Relaxed structures: Mn3Co2Ni7

Hydrostatic pressure was applied to Mn3Co2Ni7. The atoms and the lattice relaxed at each pressure.

Mn3Co2Ni7 (Pmmm), at 4 GPa, spin-polarized, relaxed in PBEsol (VASP):
{"group": "Pmmm", "cell": {"a": 3.443, "b": 3.481, "c": 10.451}, "sites": [["Co", "1b", 0.5, 0, 0], ["Co", "1h", 0.5, 0.5, 0.5], ["Mn", "1c", 0, 0, 0.5], ["Mn", "2q", 0, 0, 0.1645], ["Ni", "1e", 0, 0.5, 0], ["Ni", "2r", 0, 0.5, 0.3329], ["Ni", "2s", 0.5, 0, 0.3329], ["Ni", "2t", 0.5, 0.5, 0.1654]]}

Mn3Co2Ni7 (Pmmm), at 8 GPa, spin-polarized, relaxed in PBEsol (VASP):
{"group": "Pmmm", "cell": {"a": 3.424, "b": 3.46, "c": 10.392}, "sites": [["Co", "1b", 0.5, 0, 0], ["Co", "1h", 0.5, 0.5, 0.5], ["Mn", "1c", 0, 0, 0.5], ["Mn", "2q", 0, 0, 0.1644], ["Ni", "1e", 0, 0.5, 0], ["Ni", "2r", 0, 0.5, 0.3328], ["Ni", "2s", 0.5, 0, 0.3329], ["Ni", "2t", 0.5, 0.5, 0.1653]]}

Mn3Co2Ni7 (Pmmm), at 12 GPa, spin-polarized, relaxed in PBEsol (VASP):
{"group": "Pmmm", "cell": {"a": 3.406, "b": 3.442, "c": 10.339}, "sites": [["Co", "1b", 0.5, 0, 0], ["Co", "1h", 0.5, 0.5, 0.5], ["Mn", "1c", 0, 0, 0.5], ["Mn", "2q", 0, 0, 0.1644], ["Ni", "1e", 0, 0.5, 0], ["Ni", "2r", 0, 0.5, 0.3328], ["Ni", "2s", 0.5, 0, 0.3329], ["Ni", "2t", 0.5, 0.5, 0.1653]]}
